CrFeCoSn (F-43m)

This crystal was built from CrFeCoGe (F-43m) by replacing Ge by Sn.

The geometry is from r2SCAN (our DFT code, 500 eV cutoff) under symmetry constraints. Values from the hybrid HISS (our DFT code) and PBEsol (our DFT code) follow a separate relaxation.

Computing times, on virtual CPUs of a shared AMD EPYC server
Method | k-points | One run
r2SCAN (our DFT code) | 12×12×12 | 66 s on 1 CPU
PBEsol (our DFT code) | 12×12×12 | 37 s on 1 CPU
MGGAC (VASP) | 12×12×12 | not given
HISS (our DFT code) | 10×10×10 | 62 s on 12 CPUs
RPA@PBEsol (VASP) | n/a | not given
PBEsol+DMFT (w2dynamics) | 18×18×18 | not given
One run is the wall time to compute the 4-atom cell from scratch, at fixed geometry with those k-points, plus any analysis of its bands, orbitals and charges, which differs between methods. The RPA's time for a cell covers about twenty starts of its program, on the primitive cell and several k-meshes, which count as one run. DMFT's k-points and times are for primitive cells, which can have fewer atoms, and one run covers its bands and all the iterations of its loop.

r2SCAN tends to overstate a metal's moments. HISS tends to make a metal's bands too wide and its moments too large, so a GGA is often nearer to measurement. HISS is a doubly range-separated hybrid on PBE, with exact exchange only at middle range. Bulk CrFeCoSn was computed with parallel spins. At its relaxed geometry under PBEsol, the lower of two antiparallel starts ends about 80 meV per magnetic atom higher, and no other order was tried. That test may not hold for r2SCAN, which finds much larger moments.

Property | Method and value
Formation energy (eV/atom) | PBEsol gives 0.107
Spin moment per atom (μB) | HISS gives 2.19, PBEsol gives 0.75
Volume per atom (Å³) | PBEsol gives 12.74
Bulk modulus (GPa) | PBEsol gives 205

The machine-learned potential PET-OMat-S disagrees on the bulk modulus, giving 127 GPa. The hybrid HSE06 in our DFT code has no result, as its electronic state failed the program's own checks. Dynamical mean-field theory (PBEsol+DMFT in w2dynamics; U = 7.3 eV and J = 0.88 eV on Co d; U = 4.5 eV and J = 0.7 eV on Cr d; U = 6.6 eV and J = 0.82 eV on Fe d) describes the paramagnet at 600 K. Such results depend on U and J. The paramagnet is a metal whose carriers scatter strongly off the large moments of Cr, so no mass enhancement is given. It has unscreened d moments of up to 3.3 μB.

At 0 K, r2SCAN finds no imaginary vibration at the zone centre, though HISS finds a vibration that is very soft or unstable. In r2SCAN it is unstable against its elements. The RPA's numerical error is about 5 meV per atom in a crystal with a clear gap and 15 in one without (40 in a magnetic metal), or at times three times that, so it doesn't resolve smaller differences. Its formation energies count from magnetic elements whose own energies can be 0.1 to 0.2 eV per atom off. In RPA@PBEsol (VASP), at the r2SCAN geometry and so with some strain energy, this crystal's formation energy from the elements is 0.097 eV/atom.

data_CrFeCoSn
_symmetry_space_group_name_H-M 'F-43m'
_symmetry_Int_Tables_number 216
_cell_length_a 6.086
_cell_length_b 6.086
_cell_length_c 6.086
_cell_angle_alpha 90
_cell_angle_beta 90
_cell_angle_gamma 90
loop_
_atom_site_label
_atom_site_fract_x
_atom_site_fract_y
_atom_site_fract_z
Cr1 0 0 0
Fe1 0.25 0.25 0.25
Co1 0.25 0.25 0.75
Sn1 0 0 0.5